Relaxed structures: Zr2CN

Biaxial strain was applied to Zr2CN in the (100) plane. Positive strain is tensile. Indices refer to the conventional cell of the ordered crystal (P4/mmm). On the cubic axes of the simpler crystal in which C and N aren't told apart, (100) is of the type {110}. The atoms and the rest of the lattice relaxed, so that the only stress is the imposed one.

Zr2CN (P4/mmm), relaxed in PBE (CP2K):
{"group": "P4/mmm", "cell": {"a": 3.301, "c": 4.668}, "sites": [["C", "1d", 0.5, 0.5, 0.5], ["N", "1a", 0, 0, 0], ["Zr", "1b", 0, 0, 0.5], ["Zr", "1c", 0.5, 0.5, 0]]}

Zr2CN (P4/mmm), -1.5% biaxial strain in the (100) plane, relaxed in PBEsol (our DFT code):
{"group": "Pmmm", "cell": {"a": 3.211, "b": 3.29, "c": 4.543}, "sites": [["C", "1h", 0.5, 0.5, 0.5], ["N", "1a", 0, 0, 0], ["Zr", "1c", 0, 0, 0.5], ["Zr", "1f", 0.5, 0.5, 0]]}

Zr2CN (P4/mmm), -1.5% biaxial strain in the (100) plane, relaxed in PBE (CP2K):
{"group": "Pmmm", "cell": {"a": 3.251, "b": 3.33, "c": 4.598}, "sites": [["C", "1h", 0.5, 0.5, 0.5], ["N", "1a", 0, 0, 0], ["Zr", "1c", 0, 0, 0.5], ["Zr", "1f", 0.5, 0.5, 0]]}

Zr2CN (P4/mmm), +1.5% biaxial strain in the (100) plane, relaxed in PBEsol (our DFT code):
{"group": "Pmmm", "cell": {"a": 3.234, "b": 3.309, "c": 4.681}, "sites": [["C", "1h", 0.5, 0.5, 0.5], ["N", "1a", 0, 0, 0], ["Zr", "1c", 0, 0, 0.5], ["Zr", "1f", 0.5, 0.5, 0]]}

Zr2CN (P4/mmm), +1.5% biaxial strain in the (100) plane, relaxed in PBE (CP2K):
{"group": "Pmmm", "cell": {"a": 3.275, "b": 3.35, "c": 4.738}, "sites": [["C", "1h", 0.5, 0.5, 0.5], ["N", "1a", 0, 0, 0], ["Zr", "1c", 0, 0, 0.5], ["Zr", "1f", 0.5, 0.5, 0]]}

Zr2CN (P4/mmm), +3% biaxial strain in the (100) plane, relaxed in PBEsol (our DFT code):
{"group": "Pmmm", "cell": {"a": 3.21, "b": 3.358, "c": 4.751}, "sites": [["C", "1h", 0.5, 0.5, 0.5], ["N", "1a", 0, 0, 0], ["Zr", "1c", 0, 0, 0.5], ["Zr", "1f", 0.5, 0.5, 0]]}

Zr2CN (P4/mmm), +3% biaxial strain in the (100) plane, relaxed in LDA (VASP):
{"group": "Pmmm", "cell": {"a": 3.195, "b": 3.343, "c": 4.729}, "sites": [["C", "1h", 0.5, 0.5, 0.5], ["N", "1a", 0, 0, 0], ["Zr", "1c", 0, 0, 0.5], ["Zr", "1f", 0.5, 0.5, 0]]}

Zr2CN (P4/mmm), +3% biaxial strain in the (100) plane, relaxed in r2SCAN (our DFT code):
{"group": "Pmmm", "cell": {"a": 3.239, "b": 3.386, "c": 4.788}, "sites": [["C", "1h", 0.5, 0.5, 0.5], ["N", "1a", 0, 0, 0], ["Zr", "1c", 0, 0, 0.5], ["Zr", "1f", 0.5, 0.5, 0]]}

Zr2CN (P4/mmm), +3% biaxial strain in the (100) plane, relaxed in PBE (CP2K):
{"group": "Pmmm", "cell": {"a": 3.251, "b": 3.4, "c": 4.808}, "sites": [["C", "1h", 0.5, 0.5, 0.5], ["N", "1a", 0, 0, 0], ["Zr", "1c", 0, 0, 0.5], ["Zr", "1f", 0.5, 0.5, 0]]}

Zr2CN (P4/mmm), +3% biaxial strain in the (100) plane, other dimensions held, relaxed in PBEsol (our DFT code):
{"group": "Pmmm", "cell": {"a": 3.26, "b": 3.358, "c": 4.751}, "sites": [["C", "1h", 0.5, 0.5, 0.5], ["N", "1a", 0, 0, 0], ["Zr", "1c", 0, 0, 0.5], ["Zr", "1f", 0.5, 0.5, 0]]}

Zr2CN (P4/mmm), +3% biaxial strain in the (100) plane, other dimensions held, relaxed in PBE (CP2K):
{"group": "Pmmm", "cell": {"a": 3.301, "b": 3.4, "c": 4.808}, "sites": [["C", "1h", 0.5, 0.5, 0.5], ["N", "1a", 0, 0, 0], ["Zr", "1c", 0, 0, 0.5], ["Zr", "1f", 0.5, 0.5, 0]]}
